Relaxed structures: Ca2Pt2In

Biaxial strain was applied to Ca2Pt2In in the (100) plane. Positive strain is tensile. The atoms and the rest of the lattice relaxed, so that the only stress is the imposed one.

Ca2Pt2In (C2/c), relaxed in r2SCAN:
{"group": "C2/c", "cell": {"a": 10.105, "b": 5.685, "c": 8.145, "beta": 104.62}, "sites": [["Ca", "8f", 0.1487, 0.1484, 0.149], ["In", "4e", 0, 0.3489, 0.75], ["Pt", "8f", 0.1364, 0.3605, 0.5032]]}

Ca2Pt2In (C2/c), relaxed in PBEsol:
{"group": "C2/c", "cell": {"a": 9.996, "b": 5.634, "c": 8.119, "beta": 104.77}, "sites": [["Ca", "8f", 0.1488, 0.1487, 0.149], ["In", "4e", 0, 0.3462, 0.75], ["Pt", "8f", 0.136, 0.3609, 0.5033]]}

Ca2Pt2In (C2/c), relaxed in HSE06:
{"group": "C2/c", "cell": {"a": 10.12, "b": 5.717, "c": 8.162, "beta": 104.45}, "sites": [["Ca", "8f", 0.1491, 0.1472, 0.1493], ["In", "4e", 0, 0.3524, 0.75], ["Pt", "8f", 0.1356, 0.3608, 0.5033]]}

Ca2Pt2In (C2/c), +0.5% biaxial strain in the (100) plane, relaxed in r2SCAN:
{"group": "C2/c", "cell": {"a": 10.06, "b": 5.714, "c": 8.186, "beta": 104.78}, "sites": [["Ca", "8f", 0.1486, 0.1482, 0.1489], ["In", "4e", 0, 0.3502, 0.75], ["Pt", "8f", 0.1363, 0.3609, 0.5034]]}

Ca2Pt2In (C2/c), +0.5% biaxial strain in the (100) plane, relaxed in PBEsol:
{"group": "C2/c", "cell": {"a": 9.953, "b": 5.662, "c": 8.159, "beta": 104.91}, "sites": [["Ca", "8f", 0.1486, 0.1484, 0.149], ["In", "4e", 0, 0.3475, 0.75], ["Pt", "8f", 0.1359, 0.3613, 0.5036]]}

Ca2Pt2In (C2/c), +0.5% biaxial strain in the (100) plane, relaxed in HSE06:
{"group": "C2/c", "cell": {"a": 10.078, "b": 5.745, "c": 8.204, "beta": 104.6}, "sites": [["Ca", "8f", 0.1489, 0.147, 0.1492], ["In", "4e", 0, 0.3537, 0.75], ["Pt", "8f", 0.1355, 0.361, 0.5036]]}

Ca2Pt2In (C2/c), +1% biaxial strain in the (100) plane, relaxed in r2SCAN:
{"group": "C2/c", "cell": {"a": 10.018, "b": 5.742, "c": 8.227, "beta": 104.93}, "sites": [["Ca", "8f", 0.1484, 0.148, 0.1489], ["In", "4e", 0, 0.3514, 0.75], ["Pt", "8f", 0.1362, 0.3612, 0.5037]]}

Ca2Pt2In (C2/c), +1% biaxial strain in the (100) plane, relaxed in PBEsol:
{"group": "C2/c", "cell": {"a": 9.911, "b": 5.69, "c": 8.2, "beta": 105.05}, "sites": [["Ca", "8f", 0.1485, 0.1481, 0.1489], ["In", "4e", 0, 0.3489, 0.75], ["Pt", "8f", 0.1359, 0.3616, 0.5039]]}

Ca2Pt2In (C2/c), +1% biaxial strain in the (100) plane, relaxed in HSE06:
{"group": "C2/c", "cell": {"a": 10.037, "b": 5.773, "c": 8.245, "beta": 104.75}, "sites": [["Ca", "8f", 0.1488, 0.1467, 0.1491], ["In", "4e", 0, 0.3551, 0.75], ["Pt", "8f", 0.1354, 0.3614, 0.5039]]}

Ca2Pt2In (C2/c), +1.5% biaxial strain in the (100) plane, relaxed in r2SCAN:
{"group": "C2/c", "cell": {"a": 9.976, "b": 5.77, "c": 8.268, "beta": 105.07}, "sites": [["Ca", "8f", 0.1483, 0.1478, 0.6488], ["In", "4e", 0, 0.3527, 0.25], ["Pt", "8f", 0.1361, 0.3616, 0.004]]}

Ca2Pt2In (C2/c), +1.5% biaxial strain in the (100) plane, relaxed in PBEsol:
{"group": "C2/c", "cell": {"a": 9.871, "b": 5.718, "c": 8.24, "beta": 105.19}, "sites": [["Ca", "8f", 0.1483, 0.1478, 0.6488], ["In", "4e", 0, 0.3503, 0.25], ["Pt", "8f", 0.1358, 0.362, 0.0042]]}

Ca2Pt2In (C2/c), +1.5% biaxial strain in the (100) plane, relaxed in HSE06:
{"group": "C2/c", "cell": {"a": 9.997, "b": 5.802, "c": 8.286, "beta": 104.89}, "sites": [["Ca", "8f", 0.1486, 0.1465, 0.649], ["In", "4e", 0, 0.3565, 0.25], ["Pt", "8f", 0.1353, 0.3617, 0.0042]]}

Ca2Pt2In (C2/c), +1.5% biaxial strain in the (100) plane, other dimensions held, relaxed in r2SCAN:
{"group": "C2/c", "cell": {"a": 10.115, "b": 5.77, "c": 8.268, "beta": 104.84}, "sites": [["Ca", "8f", 0.1485, 0.1477, 0.1486], ["In", "4e", 0, 0.3556, 0.75], ["Pt", "8f", 0.1367, 0.3602, 0.5042]]}

Ca2Pt2In (C2/c), +1.5% biaxial strain in the (100) plane, other dimensions held, relaxed in PBEsol:
{"group": "C2/c", "cell": {"a": 10.006, "b": 5.718, "c": 8.24, "beta": 104.98}, "sites": [["Ca", "8f", 0.1485, 0.1479, 0.1486], ["In", "4e", 0, 0.3533, 0.75], ["Pt", "8f", 0.1363, 0.3606, 0.5045]]}

Ca2Pt2In (C2/c), +1.5% biaxial strain in the (100) plane, other dimensions held, relaxed in HSE06:
{"group": "C2/c", "cell": {"a": 10.131, "b": 5.802, "c": 8.286, "beta": 104.68}, "sites": [["Ca", "8f", 0.1489, 0.1463, 0.1489], ["In", "4e", 0, 0.3592, 0.75], ["Pt", "8f", 0.1358, 0.3604, 0.5044]]}
